NdMn2In9 (Cmmm)

The starting structure is that of BaIr2In9 (P6/mmm), with Ba replaced by Nd, and Ir replaced by Mn.

VASP relaxed the atoms and the lattice in PBE, with PBE PAW potentials (Mn_pv, In_d, Nd_3), a 520 eV cutoff, Gaussian smearing of 0.1 eV and 8×3×2 k-points along the computed cell's own vectors. The spins are collinear and spin–orbit coupling is left out, so no moment has an orbital part. An atom's moment is the part within a sphere round it, so the atoms' moments needn't add up to the cell's. In a test, such moments on V to Ni lay typically 0.2 to 0.4 μB from measured ordered moments. In a test, a search of spin orders like the one below ended with antiparallel spins for three in four known antiferromagnets, and with parallel ones for seven in eight ferromagnets.

Computing times, on virtual CPUs of a shared Intel Xeon server
Method | k-points | Work | Runs | Total CPU time
PBE (VASP) | 8×3×2 | 1 cell of 24 atoms, relaxed | 15 | 17 h
A total includes any relaxation, mostly from another method's geometry, and further runs for band edges, spin states, other properties or references, whose cells and meshes can differ.

A machine-learned potential finds that the relaxed structure, once disturbed, distorts and gains about 19 meV per atom or more. The atoms moved far, or the cell changed much in shape, as it relaxed. So its bonds may not be those of the starting structure. The 4f electrons of Nd are frozen in the core, as in Nd³⁺, so no computed moment includes theirs. By Hund's rules the free ion has 3.27 μB, from spin and orbit together, and a crystal's field can lower that. The PBE formation energy is against the pure elements, each relaxed by the same method, and has no fitted corrections. In a test on known compounds, such values lay typically 0.05 eV per atom from measured enthalpies, and over 0.18 in one case of ten.

The crystal is orthorhombic (Cmmm). Its 24-atom cell in POSCAR format:
NdMn2In9
1.0
0 0 3.5041
9.7543 0 0
0 16.7078 0
Mn In Nd
4 18 2
Direct
0 0.5 0.1659
0 0 0.3341
0 0 0.6659
0 0.5 0.8341
0.5 0.7198 0.0936
0.5 0.5 0.312
0.5 0.2802 0.0936
0.5 0.2198 0.4064
0.5 0 0.188
0.5 0.7802 0.4064
0 0.25 0.25
0 0.5 0
0 0.75 0.25
0.5 0.2198 0.5936
0.5 0 0.812
0.5 0.7802 0.5936
0.5 0.7198 0.9064
0.5 0.5 0.688
0.5 0.2802 0.9064
0 0.75 0.75
0 0 0.5
0 0.25 0.75
0 0 0
0 0.5 0.5

Spin moments in μB, without the 4f electrons of Nd, in the same order of atoms:
PBE: 3.22 3.22 −3.22 −3.22 −0.04 −0.04 −0.04 −0.04 −0.04 −0.04 −0.05 0.00 −0.05 0.04 0.04 0.04 0.04 0.04 0.04 0.05 0.00 0.05 0.00 0.00

Property | Method and value
Net spin moment of the 24-atom cell, without the 4f electrons of Nd | PBE gives 0.00 μB
Formation energy | PBE gives 0.025 eV/atom
Volume | PBE gives 23.79 Å³ per atom

In PBE the state given has antiparallel spins that cancel, and no gap or one of under 0.1 eV. Its spins started with sizes of 4 μB on Mn. The cell was doubled to hold this order. The crystal was first relaxed from a start with parallel spins, and two other patterns of signs were then tried at that geometry. The lower lay 67 meV per atom of Mn below the first state, so it was relaxed in its turn and is the one given. The first had parallel spins, with a net moment of 10.47 μB for this cell. An order that wasn't tried may lie lower. The relaxation kept the symmetry of the atoms and their starting spins. Any distortions of under 0.02 Å were then averaged out. The crystal started in the space group P6/mmm and ended in Cmmm. That change may belong to this one state at 0 K, and need not be seen in a sample.

As the formation energy is positive, the crystal is unstable against its elements in this method.